Relaxed structures: CsNaMg2P2

In CsNaMg2P2, every Mg atom was replaced by Zn or Cd. Each began in the structure of CsNaMg2P2, and the atoms and the lattice relaxed within its symmetry.

CsNaMg2P2 (P4mm), relaxed in HSE06 (VASP):
{"group": "P4mm", "cell": {"a": 4.368, "c": 8.528}, "sites": [["Cs", "1a", 0, 0, 0.9961], ["Mg", "2c", 0, 0.5, 0.6174], ["Na", "1b", 0.5, 0.5, 0.3499], ["P", "1a", 0, 0, 0.4393], ["P", "1b", 0.5, 0.5, 0.7762]]}

CsNaMg2P2 (P4mm), relaxed in vdW-DF2 (SIESTA):
{"group": "P4mm", "cell": {"a": 4.448, "c": 8.631}, "sites": [["Cs", "1a", 0, 0, 0.002], ["Mg", "2c", 0, 0.5, 0.6175], ["Na", "1b", 0.5, 0.5, 0.3444], ["P", "1a", 0, 0, 0.4371], ["P", "1b", 0.5, 0.5, 0.778]]}

CsNaZn2P2 (P4mm), relaxed in PBEsol (Quantum ESPRESSO):
{"group": "P4mm", "cell": {"a": 4.064, "c": 8.498}, "sites": [["Cs", "1a", 0, 0, 0.9903], ["Na", "1b", 0.5, 0.5, 0.3549], ["P", "1a", 0, 0, 0.4398], ["P", "1b", 0.5, 0.5, 0.7768], ["Zn", "2c", 0, 0.5, 0.6173]]}

CsNaZn2P2 (P4mm), relaxed in r2SCAN (VASP):
{"group": "P4mm", "cell": {"a": 4.103, "c": 8.686}, "sites": [["Cs", "1a", 0, 0, 0.9919], ["Na", "1b", 0.5, 0.5, 0.363], ["P", "1a", 0, 0, 0.4409], ["P", "1b", 0.5, 0.5, 0.7694], ["Zn", "2c", 0, 0.5, 0.6156]]}

CsNaZn2P2 (P4mm), relaxed in vdW-DF2 (SIESTA):
{"group": "P4mm", "cell": {"a": 4.242, "c": 8.779}, "sites": [["Cs", "1a", 0, 0, 0.9966], ["Na", "1b", 0.5, 0.5, 0.3601], ["P", "1a", 0, 0, 0.4315], ["P", "1b", 0.5, 0.5, 0.7765], ["Zn", "2c", 0, 0.5, 0.6158]]}

CsNaCd2P2 (P4mm), relaxed in PBEsol (Quantum ESPRESSO):
{"group": "P4mm", "cell": {"a": 4.351, "c": 8.536}, "sites": [["Cd", "2c", 0, 0.5, 0.6193], ["Cs", "1a", 0, 0, 0.992], ["Na", "1b", 0.5, 0.5, 0.3465], ["P", "1a", 0, 0, 0.4213], ["P", "1b", 0.5, 0.5, 0.7979]]}

CsNaCd2P2 (P4mm), relaxed in r2SCAN (VASP):
{"group": "P4mm", "cell": {"a": 4.398, "c": 8.72}, "sites": [["Cd", "2c", 0, 0.5, 0.6178], ["Cs", "1a", 0, 0, 0.9938], ["Na", "1b", 0.5, 0.5, 0.3531], ["P", "1a", 0, 0, 0.4225], ["P", "1b", 0.5, 0.5, 0.7914]]}

CsNaCd2P2 (P4mm), relaxed in vdW-DF2 (SIESTA):
{"group": "P4mm", "cell": {"a": 4.555, "c": 8.837}, "sites": [["Cd", "2c", 0, 0.5, 0.618], ["Cs", "1a", 0, 0, 0.9956], ["Na", "1b", 0.5, 0.5, 0.3518], ["P", "1a", 0, 0, 0.4144], ["P", "1b", 0.5, 0.5, 0.7986]]}

CsNaCd2P2 (P4mm), held on the lattice of CsNaMg2P2, relaxed in HSE06 (VASP):
{"group": "P4mm", "cell": {"a": 4.368, "c": 8.531}, "sites": [["Cd", "2c", 0, 0.5, 0.6187], ["Cs", "1a", 0, 0, 0.9968], ["Na", "1b", 0.5, 0.5, 0.3455], ["P", "1a", 0, 0, 0.4201], ["P", "1b", 0.5, 0.5, 0.7966]]}

CsNaCd2P2 (P4mm), held on the lattice of CsNaMg2P2, relaxed in PBEsol (Quantum ESPRESSO):
{"group": "P4mm", "cell": {"a": 4.354, "c": 8.328}, "sites": [["Cd", "2c", 0, 0.5, 0.62], ["Cs", "1a", 0, 0, 0.9946], ["Na", "1b", 0.5, 0.5, 0.3401], ["P", "1a", 0, 0, 0.4192], ["P", "1b", 0.5, 0.5, 0.8025]]}

CsNaCd2P2 (P4mm), held on the lattice of CsNaMg2P2, relaxed in r2SCAN (VASP):
{"group": "P4mm", "cell": {"a": 4.369, "c": 8.55}, "sites": [["Cd", "2c", 0, 0.5, 0.6183], ["Cs", "1a", 0, 0, 0.9972], ["Na", "1b", 0.5, 0.5, 0.3473], ["P", "1a", 0, 0, 0.4195], ["P", "1b", 0.5, 0.5, 0.7958]]}

CsNaCd2P2 (P4mm), held on the lattice of CsNaMg2P2, relaxed in vdW-DF2 (SIESTA):
{"group": "P4mm", "cell": {"a": 4.448, "c": 8.632}, "sites": [["Cd", "2c", 0, 0.5, 0.6191], ["Cs", "1a", 0, 0, 0.0006], ["Na", "1b", 0.5, 0.5, 0.3412], ["P", "1a", 0, 0, 0.4101], ["P", "1b", 0.5, 0.5, 0.8064]]}
